BaAgF6 (C2/m)

The starting structure is a calculated one from the Open Quantum Materials Database.

Method
The geometry is from r2SCAN (our DFT code, 500 eV cutoff) under symmetry constraints. Single-point runs followed with the hybrid HSE06 (our DFT code). Values from PBEsol (our DFT code) follow a separate relaxation.

Computing times, on virtual CPUs of a shared AMD EPYC server
Method | k-points | One run
r2SCAN (our DFT code) | 8×8×8 | 82 s on 1 CPU
r2SCAN (VASP) | 8×8×8 | not given
PBEsol (our DFT code) | 8×8×8 | 43 s on 1 CPU
MS-PBEl (VASP) | 8×8×8 | not given
r2SCAN+D3(BJ) (our DFT code) | 8×8×8 | 57 s on 1 CPU
HSE06 (our DFT code) | 8×8×8 | 46 s on 8 CPUs
One run is the wall time to compute the 8-atom cell from scratch, at fixed geometry with those k-points, plus any analysis of its bands, orbitals and charges, which differs between methods.

HSE06 tends to make a metal's bands too wide and its moments too large, so a GGA is often nearer to measurement. The density of states is a broadened average over interpolated bands, and can be 20% or more from the value at the Fermi level itself.

Properties
Formation energy (eV/atom): r2SCAN gives −2.233, PBEsol gives −2.047
Volume per atom (Å³): r2SCAN gives 14.89, PBEsol gives 14.74
Bulk modulus (GPa): PBEsol gives 47
Density of states at E_F (states/eV per atom): r2SCAN gives 0.39, HSE06 gives 0.26, PBEsol gives 0.44
Shear modulus (GPa): PBEsol gives 17
Debye temperature from elasticity (K): PBEsol gives 250
Highest phonon at Γ (cm⁻¹): PBEsol gives 555

It has no band gap in r2SCAN, and the states at the Fermi level are mainly F p and Ag d. It has none in HSE06 either.

Stability
At 0 K, PBEsol finds no imaginary vibration at the zone centre. Local-orbital LDA in the program SIESTA and the machine-learned potential SevenNet-0 relax the crystal into a higher symmetry, or very nearly so.

Structure
data_BaAgF6
_symmetry_space_group_name_H-M 'C2/m'
_symmetry_Int_Tables_number 12
_cell_length_a 6.637
_cell_length_b 7.66
_cell_length_c 4.817
_cell_angle_alpha 90
_cell_angle_beta 103.31
_cell_angle_gamma 90
loop_
_atom_site_label
_atom_site_fract_x
_atom_site_fract_y
_atom_site_fract_z
F1 0.6957 0 0.0603
F2 0.1088 0.1722 0.2871
Ag1 0 0 0
Ba1 0 0.5 0.5